Computed properties of YRhNiB2C (I-4m2)

The starting structure is a calculated one from the Open Quantum Materials Database.

Structure relaxed by r2SCAN in our DFT code. Relaxed separately: PBEsol (our DFT code) and the machine-learned potential MACE-MPA-0.

Computing times, on virtual CPUs of a shared Intel Xeon server
Method | k-points | One run
r2SCAN (our DFT code) | 11×11×11 | 88 s on 1 CPU
r2SCAN (VASP) | 11×11×11 | not given
PBEsol (our DFT code) | 11×11×11 | 71 s on 1 CPU
r2SCAN (our DFT code, second run) | 11×11×11 | 93 s on 2 CPUs
TM (VASP) | 11×11×11 | not given
HSE06 (our DFT code) | 10×10×10 | 77 s on 8 CPUs
MACE-MPA-0 | n/a | under 1 s on 1 CPU
One run is the wall time to compute the 6-atom cell from scratch, at fixed geometry with those k-points, plus any analysis of its bands, orbitals and charges, which differs between methods.

The properties listed below are for a state with no moment on Ni. The formation energy's elemental references include diamond-cubic C. The density of states is a broadened average over interpolated bands, and can be 20% or more from the value at the Fermi level itself.

data_YRhNiB2C
_symmetry_space_group_name_H-M 'I-4m2'
_symmetry_Int_Tables_number 119
_cell_length_a 3.609
_cell_length_b 3.609
_cell_length_c 10.553
_cell_angle_alpha 90
_cell_angle_beta 90
_cell_angle_gamma 90
loop_
_atom_site_label
_atom_site_fract_x
_atom_site_fract_y
_atom_site_fract_z
B1 0 0 0.3577
C1 0 0 0.5
Ni1 0 0.5 0.25
Y1 0 0 0
Rh1 0.5 0 0.25

Property | r2SCAN | PBEsol | MACE-MPA-0
Formation energy (eV/atom) | −0.693 | −0.640 | −0.609
Volume per atom (Å³) | 11.45 | 11.27 | 11.69
Bulk modulus (GPa) | n/a | 214 | 178
Density of states at E_F (states/eV per atom) | 0.19 | 0.21 | n/a
Shear modulus (GPa) | n/a | 84 | 73
Debye temperature from elasticity (K) | n/a | 517 | 485
Highest phonon at Γ (cm⁻¹) | n/a | 1267 | 1174

It has no band gap in r2SCAN. It has none in HSE06 either.

At 0 K, PBEsol finds no imaginary vibration at the zone centre.